Relaxed structures: SrZn2Sb2

Films of SrZn2Sb2 with (11-20) faces were cut to different thicknesses. Each has the bulk's composition, and bare surfaces. The in-plane lattice was held at the bulk's, and all atoms relaxed.

The (11-20) surface of SrZn2Sb2 (P-3m1), 4.5 Å film, relaxed in PBEsol (VASP):
10
Lattice="7.6054 0 0 0 7.7633 0 0 0 15.2411" pbc="T T F"
Sb 5.566 1.265 6.263
Sb 2.039 6.498 6.263
Sr 0 3.882 6.762
Zn 2.965 1.086 7.053
Zn 4.641 6.678 7.053
Zn 4.641 2.796 8.188
Zn 2.965 4.967 8.188
Sr 0 0 8.479
Sb 2.039 2.616 8.978
Sb 5.566 5.147 8.978

The (11-20) surface of SrZn2Sb2 (P-3m1), 6.7 Å film, relaxed in PBEsol (VASP):
15
Lattice="7.6054 0 0 0 7.7633 0 0 0 17.4821" pbc="T T F"
Sb 5.538 1.284 6.314
Sb 2.068 6.479 6.314
Sr 0 3.882 6.508
Zn 2.99 1.108 6.931
Zn 4.616 6.655 6.931
Sr 0 0 8.741
Zn 5.006 2.333 8.741
Sb 2.01 2.767 8.741
Sb 5.596 4.996 8.741
Zn 2.599 5.43 8.741
Zn 2.99 1.108 10.552
Zn 4.616 6.655 10.552
Sr 0 3.882 10.974
Sb 5.538 1.284 11.168
Sb 2.068 6.479 11.168

The (11-20) surface of SrZn2Sb2 (P-3m1), 9.0 Å film, relaxed in PBEsol (VASP):
20
Lattice="7.6054 0 0 0 7.7633 0 0 0 19.7232" pbc="T T F"
Sb 5.499 1.32 6.28
Sb 2.106 6.443 6.28
Sr 0 3.882 6.629
Zn 2.966 1.089 6.952
Zn 4.639 6.674 6.952
Sr 0 0 8.535
Zn 4.876 2.487 8.624
Zn 2.73 5.276 8.624
Sb 2.022 2.675 8.815
Sb 5.583 5.089 8.815
Sb 5.583 1.207 10.909
Sb 2.022 6.556 10.909
Zn 2.73 1.394 11.099
Zn 4.876 6.369 11.099
Sr 0 3.882 11.189
Zn 4.639 2.793 12.771
Zn 2.966 4.971 12.771
Sr 0 0 13.094
Sb 2.106 2.562 13.443
Sb 5.499 5.202 13.443
